Relaxed structures: Be3ZnS3Se

In Be3ZnS3Se, one Se atom in 4 was replaced by P, Sb or Te. All runs used one cell of 32 atoms, in which the atoms and the lattice relaxed.

Be3ZnS3Se (R3m), relaxed in PBEsol (GPAW):
{"group": "R3m", "cell": {"a": 3.565, "c": 35.308}, "sites": [["Be", "3a", 0, 0, 0.2437], ["Be", "3a", 0, 0, 0.4993], ["Be", "3a", 0, 0, 0.7544], ["S", "3a", 0, 0, 0.0693], ["S", "3a", 0, 0, 0.5587], ["S", "3a", 0, 0, 0.8139], ["Se", "3a", 0, 0, 0.3063], ["Zn", "3a", 0, 0, 0.0045]]}

P substituting for Se in Be3ZnS3Se (R3m), 1 in 4, spin-polarized, relaxed in r2SCAN (VASP):
{"group": "R3m", "cell": {"a": 7.105, "c": 35.607}, "sites": [["Be", "3a", 0, 0, 0.2452], ["Be", "3a", 0, 0, 0.4994], ["Be", "3a", 0, 0, 0.7544], ["Be", "9b", 0.0004, 0.5002, 0.4994], ["Be", "9b", 0.1669, 0.3339, 0.088], ["Be", "9b", 0.1674, 0.3347, 0.5768], ["P", "3a", 0, 0, 0.3052], ["S", "3a", 0, 0, 0.069], ["S", "3a", 0, 0, 0.5586], ["S", "3a", 0, 0, 0.8135], ["S", "9b", 0, 0.5, 0.0691], ["S", "9b", 0.0001, 0.5, 0.8138], ["S", "9b", 0.0003, 0.5002, 0.5585], ["Se", "9b", 0.0036, 0.5018, 0.3066], ["Zn", "3a", 0, 0, 0.0044], ["Zn", "9b", 0.0192, 0.5096, 0.0045]]}

P substituting for Se in Be3ZnS3Se (R3m), 1 in 4, spin-polarized, relaxed in PBEsol (GPAW):
{"group": "R3m", "cell": {"a": 7.065, "c": 35.461}, "sites": [["Be", "3a", 0, 0, 0.0007], ["Be", "3a", 0, 0, 0.2552], ["Be", "3a", 0, 0, 0.7457], ["Be", "9b", 0.0004, 0.5002, 0.7454], ["Be", "9b", 0.0012, 0.5006, 0.2565], ["Be", "9b", 0.1669, 0.3338, 0.334], ["P", "3a", 0, 0, 0.1952], ["S", "3a", 0, 0, 0.4309], ["S", "3a", 0, 0, 0.6864], ["S", "3a", 0, 0, 0.9414], ["S", "9b", 0.1667, 0.3334, 0.7641], ["S", "9b", 0.1667, 0.3335, 0.0195], ["S", "9b", 0.1668, 0.3335, 0.2748], ["Se", "9b", 0.1689, 0.3377, 0.5268], ["Zn", "3a", 0, 0, 0.4955], ["Zn", "9b", 0.1768, 0.3537, 0.8287]]}

Sb substituting for Se in Be3ZnS3Se (R3m), 1 in 4, spin-polarized, relaxed in r2SCAN (VASP):
{"group": "R3m", "cell": {"a": 7.152, "c": 36.069}, "sites": [["Be", "3a", 0, 0, 0.2396], ["Be", "3a", 0, 0, 0.4991], ["Be", "3a", 0, 0, 0.7562], ["Be", "9b", 0.0003, 0.5001, 0.2431], ["Be", "9b", 0.0012, 0.5006, 0.755], ["Be", "9b", 0.002, 0.501, 0.4989], ["S", "3a", 0, 0, 0.0686], ["S", "3a", 0, 0, 0.558], ["S", "3a", 0, 0, 0.8139], ["S", "9b", 0.0005, 0.5002, 0.8136], ["S", "9b", 0.003, 0.5015, 0.5571], ["S", "9b", 0.1683, 0.3366, 0.4041], ["Sb", "3a", 0, 0, 0.305], ["Se", "9b", 0.0023, 0.5011, 0.3061], ["Zn", "3a", 0, 0, 0.0039], ["Zn", "9b", 0.1706, 0.3412, 0.3407]]}

Sb substituting for Se in Be3ZnS3Se (R3m), 1 in 4, spin-polarized, relaxed in PBEsol (GPAW):
{"group": "R3m", "cell": {"a": 7.108, "c": 35.92}, "sites": [["Be", "3a", 0, 0, 0.001], ["Be", "3a", 0, 0, 0.2607], ["Be", "3a", 0, 0, 0.7439], ["Be", "9b", 0.1668, 0.3337, 0.5903], ["Be", "9b", 0.1674, 0.3348, 0.0784], ["Be", "9b", 0.1676, 0.3352, 0.3345], ["S", "3a", 0, 0, 0.4314], ["S", "3a", 0, 0, 0.6861], ["S", "3a", 0, 0, 0.942], ["S", "9b", 0.0031, 0.5015, 0.4291], ["S", "9b", 0.1669, 0.3339, 0.0197], ["S", "9b", 0.1682, 0.3364, 0.2762], ["Sb", "3a", 0, 0, 0.1955], ["Se", "9b", 0.1681, 0.3362, 0.5273], ["Zn", "3a", 0, 0, 0.4961], ["Zn", "9b", 0.0063, 0.5031, 0.4924]]}

Te substituting for Se in Be3ZnS3Se (R3m), 1 in 4, relaxed in r2SCAN (VASP):
{"group": "R3m", "cell": {"a": 7.21, "c": 35.733}, "sites": [["Be", "3a", 0, 0, 0.2558], ["Be", "3a", 0, 0, 0.7406], ["Be", "3a", 0, 0, 0.999], ["Be", "9b", 0.001, 0.5005, 0.999], ["Be", "9b", 0.0013, 0.5006, 0.7435], ["Be", "9b", 0.0013, 0.5007, 0.2546], ["S", "3a", 0, 0, 0.0582], ["S", "3a", 0, 0, 0.3141], ["S", "3a", 0, 0, 0.5686], ["S", "9b", 0.0004, 0.5002, 0.3136], ["S", "9b", 0.0015, 0.5008, 0.0578], ["S", "9b", 0.1682, 0.3363, 0.9036], ["Se", "9b", 0.0003, 0.5002, 0.806], ["Te", "3a", 0, 0, 0.8072], ["Zn", "3a", 0, 0, 0.5035], ["Zn", "9b", 0.1749, 0.3497, 0.8396]]}

Te substituting for Se in Be3ZnS3Se (R3m), 1 in 4, relaxed in PBEsol (GPAW):
{"group": "R3m", "cell": {"a": 7.169, "c": 35.564}, "sites": [["Be", "3a", 0, 0, 0.2557], ["Be", "3a", 0, 0, 0.7405], ["Be", "3a", 0, 0, 0.9989], ["Be", "9b", 0.0008, 0.5004, 0.9989], ["Be", "9b", 0.0012, 0.5006, 0.7433], ["Be", "9b", 0.0012, 0.5006, 0.2545], ["S", "3a", 0, 0, 0.0582], ["S", "3a", 0, 0, 0.3142], ["S", "3a", 0, 0, 0.5688], ["S", "9b", 0.0004, 0.5002, 0.3137], ["S", "9b", 0.0016, 0.5008, 0.0579], ["S", "9b", 0.1681, 0.3362, 0.9037], ["Se", "9b", 0.1667, 0.3335, 0.1392], ["Te", "3a", 0, 0, 0.8071], ["Zn", "3a", 0, 0, 0.5038], ["Zn", "9b", 0.175, 0.3499, 0.8397]]}
